Cu2CoPtAl4 (Cmmm)

Cu2CoPtAl4 was built from Ru2CoPtAl4 (Cmmm; itself made from RuAl by substitution) by replacing Ru by Cu.

Method
r2SCAN: meta-GGA DFT (VASP), gave the structure
PBEsol: plane-wave DFT (VASP), relaxed for itself
MACE-MPA-0: machine-learned potential, relaxed for itself

Computing times, on virtual CPUs of a shared Intel Xeon server
Method | k-points | One run
r2SCAN (VASP) | 7×7×13 | 5 min on 16 CPUs
PBEsol (VASP) | 7×7×13 | 2.6 min on 4 CPUs
r2SCAN+rVV10 (VASP) | 7×7×13 | 15 min on 6 CPUs
MACE-MPA-0 | n/a | under 1 s on 1 CPU
One run is the wall time to compute the 8-atom cell from scratch, at fixed geometry with those k-points, plus any analysis of its bands, orbitals and charges, which differs between methods.

r2SCAN tends to overstate a metal's moments. The density of states is a broadened average over interpolated bands, and can be 20% or more from the value at the Fermi level itself. Bulk Cu2CoPtAl4 was computed with parallel spins. At its relaxed geometry under PBEsol, one antiparallel start ends within 15 meV per magnetic atom, so the true order is left open. That test may not hold for r2SCAN, which finds much larger moments.

Structure
The crystal is orthorhombic (Cmmm). Its primitive cell in fractional coordinates:
a, b, c = 6.56, 6.56, 2.99 Å; α, β, γ = 90°, 90°, 126.41°
Al 0.8592 0.6112 0
Al 0.3888 0.1408 0
Al 0.1408 0.3888 0
Al 0.6112 0.8592 0
Co 0.5 0.5 0.5
Cu 0.2465 0.7535 0.5
Cu 0.7535 0.2465 0.5
Pt 0 0 0.5

Properties
Property | Method and value
Formation energy (eV/atom) | r2SCAN gives −0.531, PBEsol gives −0.508, MACE-MPA-0 gives −0.499
Spin moment per atom (μB) | r2SCAN gives 0.13, PBEsol gives 0.07
Volume per atom (Å³) | r2SCAN gives 12.94, PBEsol gives 12.86, MACE-MPA-0 gives 13.05
Bulk modulus (GPa) | MACE-MPA-0 gives 156
Density of states at E_F (states/eV per atom) | r2SCAN gives 0.22, PBEsol gives 0.37

It has no band gap in r2SCAN.

Stability
At 0 K, MACE-MPA-0 finds no imaginary vibration in a supercell of 16 atoms.